Relaxed structures: Bi4Si3O12

One point defect at a time was put into Bi4Si3O12: Si vacancy; Bi vacancy; Si-on-Bi antisite. The perfect cell has 38 atoms. Its lattice was held, and the atoms relaxed.

Bi4Si3O12 (I-43d), relaxed in PBEsol (VASP):
{"group": "I-43d", "cell": {"a": 10.277}, "sites": [["Bi", "16c", 0.0818, 0.0818, 0.0818], ["O", "48e", 0.0385, 0.1197, 0.6892], ["Si", "12a", 0, 0.25, 0.375]]}

A neutral Si vacancy in Bi4Si3O12 (I-43d), 38-atom cell, spin-polarized, relaxed in PBEsol (VASP):
{"group": "I-4", "cell": {"a": 10.277, "c": 10.277}, "sites": [["Bi", "8g", 0.0824, 0.3339, 0.9649], ["Bi", "8g", 0.083, 0.1775, 0.2918], ["O", "8g", 0.0382, 0.3698, 0.5582], ["O", "8g", 0.0383, 0.1297, 0.6839], ["O", "8g", 0.049, 0.1239, 0.0877], ["O", "8g", 0.1165, 0.3728, 0.1739], ["O", "8g", 0.1806, 0.7062, 0.7552], ["O", "8g", 0.1972, 0.791, 0.4988], ["Si", "2a", 0, 0, 0], ["Si", "8g", 0.1224, 0.2517, 0.6261]]}

A neutral Bi vacancy in Bi4Si3O12 (I-43d), 38-atom cell, spin-polarized, relaxed in PBEsol (VASP):
{"group": "R3", "cell": {"a": 14.535, "c": 8.901}, "sites": [["Bi", "3a", 0, 0, 0.8305], ["Bi", "9b", 0.1165, 0.7333, 0.3834], ["Bi", "9b", 0.1176, 0.3993, 0.8938], ["O", "9b", 0.0114, 0.8325, 0.8984], ["O", "9b", 0.0136, 0.6334, 0.7917], ["O", "9b", 0.0247, 0.3859, 0.3256], ["O", "9b", 0.0292, 0.1989, 0.4113], ["O", "9b", 0.0692, 0.5799, 0.2787], ["O", "9b", 0.0813, 0.5027, 0.7637], ["O", "9b", 0.131, 0.0264, 0.6825], ["O", "9b", 0.1601, 0.1133, 0.1818], ["Si", "9b", 0.0353, 0.823, 0.0759], ["Si", "9b", 0.0496, 0.2147, 0.591]]}

A neutral Si-on-Bi antisite in Bi4Si3O12 (I-43d), 38-atom cell, spin-polarized, relaxed in PBEsol (VASP):
{"group": "R3", "cell": {"a": 14.535, "c": 8.901}, "sites": [["Bi", "3a", 0, 0, 0.8261], ["Bi", "9b", 0.1089, 0.386, 0.8946], ["Bi", "9b", 0.1108, 0.7244, 0.3952], ["O", "9b", 0.0017, 0.7173, 0.1594], ["O", "9b", 0.0091, 0.8348, 0.9117], ["O", "9b", 0.0188, 0.1833, 0.4012], ["O", "9b", 0.0191, 0.3011, 0.6416], ["O", "9b", 0.0688, 0.4949, 0.7678], ["O", "9b", 0.0768, 0.5817, 0.2697], ["O", "9b", 0.1125, 0.0938, 0.1814], ["O", "9b", 0.1339, 0.0315, 0.6818], ["Si", "3a", 0, 0, 0.2617], ["Si", "9b", 0.0425, 0.8349, 0.0871], ["Si", "9b", 0.0432, 0.2081, 0.5792]]}
